Relaxed structures: MoVS3Se

One point defect at a time was put into MoVS3Se: S vacancy (site 3 of 6); Mo vacancy (next to 6 S); Mo vacancy (next to 3 S and 3 Se). The perfect cell has 36 atoms. Its lattice was held, and the atoms relaxed.

MoVS3Se (P3m1), spin-polarized, relaxed in r2SCAN+D3(BJ):
{"group": "P3m1", "cell": {"a": 3.203, "c": 24.703}, "sites": [["Mo", "1b", "1/3", "2/3", 0.6218], ["Mo", "1c", "2/3", "1/3", 0.8801], ["S", "1b", "1/3", "2/3", 0.3165], ["S", "1b", "1/3", "2/3", 0.4354], ["S", "1b", "1/3", "2/3", 0.9419], ["S", "1c", "2/3", "1/3", 0.0638], ["S", "1c", "2/3", "1/3", 0.5593], ["S", "1c", "2/3", "1/3", 0.6842], ["Se", "1b", "1/3", "2/3", 0.8112], ["Se", "1c", "2/3", "1/3", 0.1883], ["V", "1b", "1/3", "2/3", 0.1216], ["V", "1c", "2/3", "1/3", 0.3759]]}

A neutral S vacancy (site 3 of 6) in MoVS3Se (P3m1), 36-atom cell, spin-polarized, relaxed in r2SCAN+D3(BJ):
{"group": "P31m", "cell": {"a": 5.549, "c": 24.703}, "sites": [["Mo", "1a", 0, 0, 0.8797], ["Mo", "2b", "1/3", "2/3", 0.88], ["Mo", "3c", 0, 0.3333, 0.6237], ["S", "1a", 0, 0, 0.5612], ["S", "1a", 0, 0, 0.6861], ["S", "2b", "1/3", "2/3", 0.0592], ["S", "2b", "1/3", "2/3", 0.5612], ["S", "2b", "1/3", "2/3", 0.686], ["S", "3c", 0, 0.332, 0.3204], ["S", "3c", 0, 0.3326, 0.9417], ["S", "3c", 0, 0.3338, 0.4392], ["Se", "1a", 0, 0, 0.1205], ["Se", "2b", "1/3", "2/3", 0.1977], ["Se", "3c", 0, 0.3336, 0.8111], ["V", "1a", 0, 0, 0.3802], ["V", "2b", "1/3", "2/3", 0.3797], ["V", "3c", 0, 0.4265, 0.1242]]}

A neutral S vacancy (site 3 of 6) in MoVS3Se (P3m1), 36-atom cell, spin-polarized, relaxed in rVV10:
{"group": "P31m", "cell": {"a": 5.629, "c": 24.833}, "sites": [["Mo", "1a", 0, 0, 0.8802], ["Mo", "2b", "1/3", "2/3", 0.8803], ["Mo", "3c", 0, 0.3333, 0.6223], ["S", "1a", 0, 0, 0.5593], ["S", "1a", 0, 0, 0.6853], ["S", "2b", "1/3", "2/3", 0.0607], ["S", "2b", "1/3", "2/3", 0.5593], ["S", "2b", "1/3", "2/3", 0.6853], ["S", "3c", 0, 0.3319, 0.3187], ["S", "3c", 0, 0.3328, 0.9426], ["S", "3c", 0, 0.3337, 0.4381], ["Se", "1a", 0, 0, 0.1363], ["Se", "2b", "1/3", "2/3", 0.1984], ["Se", "3c", 0, 0.3335, 0.8104], ["V", "1a", 0, 0, 0.3788], ["V", "2b", "1/3", "2/3", 0.3784], ["V", "3c", 0, 0.4242, 0.1251]]}

A neutral Mo vacancy (next to 6 S) in MoVS3Se (P3m1), 36-atom cell, spin-polarized, relaxed in r2SCAN+D3(BJ):
35
Lattice="0 5.5486 0 -4.8052 -2.7743 0 0 0 24.7032" pbc="T T T"
S -1.615 -0.922 1.583
S -3.217 1.852 1.583
S -0.013 1.852 1.583
V -3.217 -1.847 3.009
V -1.615 0.928 3.009
V -0.013 3.702 3.009
Se -1.615 -0.922 4.66
Se -3.217 1.852 4.66
Se -0.013 1.852 4.66
S -3.217 -1.847 7.854
S -1.615 0.928 7.852
S -0.013 3.702 7.851
V -1.614 -0.923 9.322
V -3.218 1.852 9.322
V -0.013 1.854 9.322
S -3.217 -1.847 10.796
S -1.615 0.928 10.787
S -0.013 3.702 10.795
S -1.596 -0.824 13.874
S -3.142 1.787 13.874
S -0.108 1.82 13.874
Mo -0.013 3.702 15.049
Mo -1.615 0.928 15.697
S -3.29 1.793 16.875
S -0.028 1.946 16.875
S -1.527 4.593 16.875
Se -3.217 -1.847 20.02
Se -1.615 0.928 20.018
Se -0.013 3.702 20.028
Mo -1.615 -0.921 21.725
Mo -3.216 1.852 21.725
Mo -0.014 1.852 21.725
S -3.217 -1.847 23.251
S -1.615 0.928 23.252
S -0.013 3.702 23.252

A neutral Mo vacancy (next to 6 S) in MoVS3Se (P3m1), 36-atom cell, spin-polarized, relaxed in rVV10:
35
Lattice="0 5.6293 0 -4.8751 -2.8147 0 0 0 24.8332" pbc="T T T"
S -1.638 -0.935 1.594
S -3.264 1.879 1.594
S -0.013 1.879 1.594
V -3.263 -1.873 3.026
V -1.638 0.941 3.027
V -0.013 3.756 3.027
Se -1.639 -0.935 4.714
Se -3.263 1.879 4.714
Se -0.013 1.879 4.714
S -3.263 -1.873 7.888
S -1.638 0.941 7.887
S -0.013 3.756 7.885
V -1.638 -0.937 9.369
V -3.265 1.879 9.369
V -0.013 1.881 9.369
S -3.263 -1.873 10.861
S -1.638 0.941 10.851
S -0.013 3.756 10.857
S -1.623 -0.84 13.922
S -3.189 1.818 13.922
S -0.104 1.845 13.922
Mo -0.013 3.756 15.105
Mo -1.638 0.941 15.779
S -3.336 1.828 16.963
S -0.022 1.968 16.963
S -1.557 4.657 16.963
Se -3.263 -1.873 20.104
Se -1.638 0.941 20.102
Se -0.013 3.756 20.111
Mo -1.639 -0.934 21.845
Mo -3.263 1.879 21.845
Mo -0.014 1.879 21.845
S -3.263 -1.873 23.39
S -1.638 0.941 23.392
S -0.013 3.756 23.392

A neutral Mo vacancy (next to 3 S and 3 Se) in MoVS3Se (P3m1), 36-atom cell, spin-polarized, relaxed in r2SCAN+D3(BJ):
{"group": "P31m", "cell": {"a": 5.549, "c": 24.703}, "sites": [["Mo", "2b", "1/3", "2/3", 0.8869], ["Mo", "3c", 0, 0.3334, 0.6208], ["S", "1a", 0, 0, 0.0632], ["S", "1a", 0, 0, 0.5584], ["S", "1a", 0, 0, 0.6834], ["S", "2b", "1/3", "2/3", 0.063], ["S", "2b", "1/3", "2/3", 0.5583], ["S", "2b", "1/3", "2/3", 0.6832], ["S", "3c", 0, 0.3333, 0.4344], ["S", "3c", 0, 0.3333, 0.3154], ["S", "3c", 0, 0.3355, 0.9429], ["Se", "1a", 0, 0, 0.1876], ["Se", "2b", "1/3", "2/3", 0.1876], ["Se", "3c", 0, 0.3413, 0.8137], ["V", "1a", 0, 0, 0.375], ["V", "2b", "1/3", "2/3", 0.375], ["V", "3c", 0, 0.3335, 0.1209]]}

A neutral Mo vacancy (next to 3 S and 3 Se) in MoVS3Se (P3m1), 36-atom cell, spin-polarized, relaxed in rVV10:
{"group": "P31m", "cell": {"a": 5.629, "c": 24.833}, "sites": [["Mo", "2b", "1/3", "2/3", 0.8871], ["Mo", "3c", 0, 0.3335, 0.6203], ["S", "1a", 0, 0, 0.0632], ["S", "1a", 0, 0, 0.5574], ["S", "1a", 0, 0, 0.6835], ["S", "2b", "1/3", "2/3", 0.063], ["S", "2b", "1/3", "2/3", 0.5573], ["S", "2b", "1/3", "2/3", 0.6833], ["S", "3c", 0, 0.3333, 0.4348], ["S", "3c", 0, 0.3334, 0.3153], ["S", "3c", 0, 0.3348, 0.9434], ["Se", "1a", 0, 0, 0.1888], ["Se", "2b", "1/3", "2/3", 0.1887], ["Se", "3c", 0, 0.3378, 0.8127], ["V", "1a", 0, 0, 0.3751], ["V", "2b", "1/3", "2/3", 0.3751], ["V", "3c", 0, 0.3335, 0.121]]}
